Triclinic Cu3AgZn2Sn2S8 from first principles

This crystal was modelled from Cu2ZnSnS4 (Pmn21) by rearranging the Zn and Sn atoms into a pattern of space group Pmc21, then replacing 25% of the Cu by Ag in an ordered pattern.

How was it computed?
The geometry is from r2SCAN (our DFT code, 500 eV cutoff). Single-point runs followed with the hybrid HSE06 (our DFT code).

Computing times, on virtual CPUs of a shared AMD EPYC server
Method | k-points | One run
r2SCAN (our DFT code) | 3×4×4 | 2.6 min on 1 CPU
r2SCAN (GPAW) | 3×4×4 | not given
r2SCAN-L (VASP) | 3×4×4 | not given
r2SCAN+SOC (our DFT code) | 3×4×4 | 93 s on 4 CPUs
revM06 (VASP) | 2×2×2 | not given
HSE06 (our DFT code) | 2×2×2 | 67 s on 1 CPU
One run is the wall time to compute the 16-atom cell from scratch, at fixed geometry with those k-points, plus any analysis of its bands, orbitals and charges, which differs between methods.

The formation energy's elemental references include the S8 molecule.

Where are the atoms?
The crystal is triclinic (P1). Its primitive cell in POSCAR format:
Cu3AgZn2Sn2S8
1.0
7.6913 0.007 -0.0098
0.0061 6.7179 -0.0067
-0.0081 -0.0064 6.3997
S Ag Cu Zn Sn
8 1 3 2 2
Direct
0.9788 0.6623 0.1476
0.5043 0.3219 0.6312
0.999 0.3346 0.6436
0.5146 0.6823 0.1329
0.2396 0.8541 0.6093
0.2432 0.1908 0.1565
0.7607 0.8519 0.6484
0.7623 0.1553 0.1494
0.2288 0.8433 0.0006
0.2433 0.1881 0.516
0.7592 0.8422 0.0057
0.7621 0.1715 0.511
0.9953 0.6492 0.503
0.997 0.3552 0.0019
0.5078 0.3291 0.0238
0.5039 0.6814 0.5213

What does the calculation predict?
Property | r2SCAN | HSE06
Band gap (eV) | 0.12 | 0.83
Formation energy (eV/atom) | −0.519 | n/a
Volume per atom (Å³) | 20.67 | n/a

The r2SCAN gap is so narrow that the bands may be crossed or inverted. revM06 typically makes a semiconductor's gap 1.3 eV too wide. The hybrid revM06 in the program VASP disagrees on the band gap, giving 2.53 eV.

What is known of its stability?
At 0 K, PBEsol in our DFT code finds no imaginary vibration at the zone centre. Its r2SCAN energy of mixing from Cu2ZnSnS4 and Ag2ZnSnS4 in the Pmc21 structure is +5 meV/atom.